SnPbZrHfO6 (Imm2)

SnPbZrHfO6 was modelled from Pb2ZrTiO6 (I4mm; itself made from PbTiO3 by substitution) by replacing 50% of the Pb by Sn in an ordered pattern, then replacing Ti by Hf.

Structure relaxed by PBEsol in the program VASP.

Computing times, on virtual CPUs of a shared server
Method | k-points | One run
PBEsol (VASP) | 8×8×8 | 3.1 min on 4 CPUs
One run is the wall time to compute the 10-atom cell from scratch, at fixed geometry with those k-points, plus any analysis of its bands, orbitals and charges, which differs between methods.

A machine-learned potential finds that this structure, once disturbed, distorts and gains at least 17 meV per atom. Spin-orbit coupling is left out of the properties listed below, though the crystal holds Pb.

data_SnPbZrHfO6
_symmetry_space_group_name_H-M 'Imm2'
_symmetry_Int_Tables_number 44
_cell_length_a 5.778
_cell_length_b 5.792
_cell_length_c 8.45
_cell_angle_alpha 90
_cell_angle_beta 90
_cell_angle_gamma 90
loop_
_atom_site_label
_atom_site_fract_x
_atom_site_fract_y
_atom_site_fract_z
O1 0.2551 0.2423 0.2599
O2 0 0 0.4852
O3 0 0 0.9875
Hf1 0 0 0.2193
Zr1 0 0 0.718
Sn1 0.5 0 0.4207
Pb1 0 0.5 0.4393

Hf has 6 O at 1.96 to 2.25 Å; Zr has 6 O at 1.97 to 2.28 Å; Sn has 4 O at 2.41 Å.

Property | PBEsol
Band gap (eV) | 1.50
Formation energy (eV/atom) | −2.585
Volume per atom (Å³) | 14.14
Harmonic-mean electron mass (m_e) | 0.324
Harmonic-mean hole mass (m_e) | 0.59

In PBEsol the gap is indirect; the valence edge is mainly O p and Sn s; the conduction edge is mainly Pb p and Sn p. The machine-learned potential MACE-MPA-0 has no result, as it relaxes the parent to another structure.